Crystal record: AgCuN2 (C2/m)

AgCuN2 was modelled from AgCuO2 (C2/m) by replacing O by N.

How was it computed?
Structure relaxed by PBEsol in a DFT program. Relaxed separately: r2SCAN.

Computing times, on virtual CPUs of a shared AMD EPYC server
Method | k-points | One run
PBEsol | 15×15×7 | 92 s on 1 CPU
r2SCAN | 15×15×7 | 48 s on 1 CPU
PBEsol+DMFT (w2dynamics) | 14×14×14 | not given
One run is the wall time to compute the 4-atom cell from scratch, at fixed geometry with those k-points, plus any analysis of its bands, orbitals and charges, which differs between methods. DMFT's k-points and times are for primitive cells, which can have fewer atoms, and one run covers its bands and all the iterations of its loop.

The cell's proportions changed by 38% as it relaxed. A machine-learned potential finds that this structure, once disturbed, distorts and gains at least 182 meV per atom. The plasma energy is the unscreened one, from the bands' slopes on the Fermi surface, which was sampled on a fine grid of its own, and not on the k-mesh. It is not the plasmon's energy, which is shifted by transitions between bands. Among metals that have been measured, Drude fits to optical data mostly come within 10% of such values for simple and noble metals. They are up to about 40% lower for transition metals and their compounds, and lower still for strongly correlated ones. The mean over directions is a root mean square. The product ρλ of resistivity and mean free path follows from the Fermi surface alone, which was sampled on a fine grid of its own, and not on the k-mesh. It assumes one mean free path λ for all electrons, and gives neither ρ nor λ by itself. The smaller it is, the less resistivity a thin film's or wire's surfaces add. As a guide to real films it is rough: among metals that have been measured, fits to resistivity against thickness match it for some, and are larger for most, at times tenfold. The mean over directions is a harmonic one.

Where are the atoms?
data_AgCuN2
_symmetry_space_group_name_H-M 'C2/m'
_symmetry_Int_Tables_number 12
_cell_length_a 6.236
_cell_length_b 2.865
_cell_length_c 5.652
_cell_angle_alpha 90
_cell_angle_beta 118.34
_cell_angle_gamma 90
loop_
_atom_site_label
_atom_site_fract_x
_atom_site_fract_y
_atom_site_fract_z
N1 0.3801 0 0.2507
Cu1 0 0 0.5
Ag1 0 0 0

What does the calculation predict?
Property | PBEsol | r2SCAN
Formation energy (eV/atom) | 1.116 | 1.165
Volume per atom (Å³) | 11.11 | 11.35
Drude plasma energy (mean over directions), in eV | 4.31 | 4.33
Resistivity times mean free path, ρλ (mean over directions), in 10⁻¹⁶ Ω m² | 11.2 | 11.1

It has no band gap in PBEsol. The hybrid HSE06 in a DFT program has no result, as it relaxes the parent to another structure. The hybrid HISS in a DFT program has no result, as it relaxes the parent to another structure. Dynamical mean-field theory (PBEsol+DMFT in w2dynamics; U = 9.4 eV and J = 0.98 eV on Cu d; a static U of 6 eV on N p) describes the paramagnet at 600 K. Such results depend on U and J, and some true Mott insulators stay metals. The paramagnet is a Fermi liquid. It has a mass enhancement of 1.0 and no large unscreened d moment.

What is known of its stability?
At 0 K, PBEsol finds it unstable against strain. In PBEsol it is unstable against its elements.